Orthorhombic Ti4Pt4Sn3Si from first principles

Ti4Pt4Sn3Si was modelled from Ti4Pt4Ge3Si (Amm2; itself made from TiPtGe by substitution) by replacing Ge by Sn.

How was it computed?
Our DFT code relaxed the cell in r2SCAN, with our DFT code's soft PAW datasets, plane waves to 500 eV, Gaussian smearing of 0.02 eV. That geometry also served for the hybrid HSE06 (VASP).

Computing times, on virtual CPUs of a shared AMD EPYC server
Method | k-points | One run
r2SCAN (our DFT code) | 6×4×4 | 90 s on 1 CPU
HSE06 (VASP) | 3×2×2 | not given
DD-RSH-CAM (our DFT code) | 3×2×2 | 83 s on 1 CPU
One run is the wall time to compute the 12-atom cell from scratch, at fixed geometry with those k-points, plus any analysis of its bands, orbitals and charges, which differs between methods. One run of DD-RSH-CAM (our DFT code) leaves out the run for its permittivity.

Spin-orbit coupling is left out of the properties listed below, though the crystal holds Pt. For the thermal conductivity, force constants were fitted to randomly displaced supercells, with k-meshes of their own, for the phonons' Boltzmann equation with three-phonon, four-phonon and isotope scattering. The crystal is perfect, ordered and at its 0 K volume, and conduction and scattering by electrons are left out. With r2SCAN or PBEsol, half of about 90 measured crystals came within a fifth and nine in ten within a factor of 2, not counting the softest and most anharmonic, for which no value is given. A random alloy can conduct several times less than an ordered one, and tens of times less if its masses differ widely. A learned potential lacks long-range dipole forces, and is typically 10 to 25% from DFT.

Where are the atoms?
The crystal is orthorhombic (Amm2). Its primitive cell in extended XYZ format, in Å:
12
Lattice="4.31 0 0 0 4.328 6.1157 0 -4.328 6.1157" pbc="T T T"
Si 2.155 0 9.17
Ti 0 -2.117 9.179
Ti 2.155 0 6.143
Ti 2.155 0 12.181
Ti 0 2.117 9.179
Sn 0 2.181 6.12
Sn 2.155 0 3.03
Sn 0 -2.181 6.12
Pt 2.155 2.058 7.714
Pt 0 0 10.592
Pt 0 0 4.593
Pt 2.155 -2.058 7.714

What does the calculation predict?
Band gap (eV): r2SCAN gives 0.94, HSE06 gives 1.25
Formation energy (eV/atom): r2SCAN gives −0.956
Volume per atom (Å³): r2SCAN gives 19.01
Mean lattice thermal conductivity at 300 K (W/(m K)): r2SCAN gives 12.5

In r2SCAN the gap is direct; the valence edge is mainly Ti d; the conduction edge is mainly Ti d.

What is known of its stability?
At 0 K, r2SCAN finds no imaginary vibration at the zone centre.